Computed properties of MoMn3Te8 (R-3m)

This crystal was modelled from CrMn3Te8 (R-3m) by replacing Cr by Mo.

Method
Structure relaxed by rev-vdW-DF2 in the program VASP. Also run on that structure: the hybrid HSE06 (VASP) and BEEF-vdW (VASP). Relaxed separately: r2SCAN+rVV10 (VASP).

Computing times, on virtual CPUs of a shared AMD EPYC server
Method | k-points | One run
rev-vdW-DF2 (VASP) | 5×5×5 | not given
BEEF-vdW (VASP) | 5×5×5 | not given
r2SCAN+rVV10 (VASP) | 5×5×5 | not given
HSE06 (VASP) | 3×3×3 | not given
PBEsol+DMFT (w2dynamics) | 6×6×6 | 25 min on 8 CPUs
One run is the wall time to compute the 12-atom cell from scratch, at fixed geometry with those k-points, plus any analysis of its bands, orbitals and charges, which differs between methods. DMFT's k-points and times are for primitive cells, which can have fewer atoms, and one run covers its bands and all the iterations of its loop.

A machine-learned potential finds that this structure, once disturbed, distorts and gains at least 45 meV per atom. The formation energy's elemental references include antiferromagnetic fcc Mn. BEEF-vdW is a GGA with nonlocal correlation for dispersion forces, fitted with surface chemistry in mind. The density of states is a broadened average over interpolated bands, and can be 20% or more from the value at the Fermi level itself. The spins were started parallel, and another order may lie lower.

Structure
The crystal is trigonal (R-3m). Its primitive cell in POSCAR format:
MoMn3Te8
1.0
3.685 2.1275 6.5337
-3.685 2.1275 6.5337
0 -4.2551 6.5337
Mo Mn Te
1 3 8
Direct
0.5 0.5 0.5
0 0 0.5
0.5 0 0
0 0.5 0
0.249 0.249 0.249
0.751 0.751 0.751
0.2456 0.7565 0.2456
0.7544 0.2435 0.7544
0.2456 0.2456 0.7565
0.7544 0.7544 0.2435
0.7565 0.2456 0.2456
0.2435 0.7544 0.7544

Properties
Property | Method and value
Formation energy (eV/atom) | rev-vdW-DF2 gives −0.120
Spin moment per atom (μB) | rev-vdW-DF2 gives 0.73, HSE06 gives 0.95, r2SCAN+rVV10 gives 0.95, BEEF-vdW gives 0.81
Volume per atom (Å³) | rev-vdW-DF2 gives 25.61
Density of states within 0.4 eV of E_F (states/eV per atom) | rev-vdW-DF2 gives 0.67, r2SCAN+rVV10 gives 0.40, BEEF-vdW gives 0.62

It has no band gap in rev-vdW-DF2, and the states at the Fermi level are mainly Mn d, Mo d and Te p. Dynamical mean-field theory (PBEsol+DMFT in w2dynamics; U = 6 eV and J = 0.76 eV on Mn d; U = 3.2 eV and J = 0.53 eV on Mo d; a static U of 2 eV on Te p) describes the paramagnet at 600 K. Such results depend on U and J, and some true Mott insulators stay metals. The paramagnet is a bad metal, in which d electrons of Mn scatter too strongly to form quasiparticles, so it has no mass enhancement. It has unscreened d moments of up to 3.1 μB.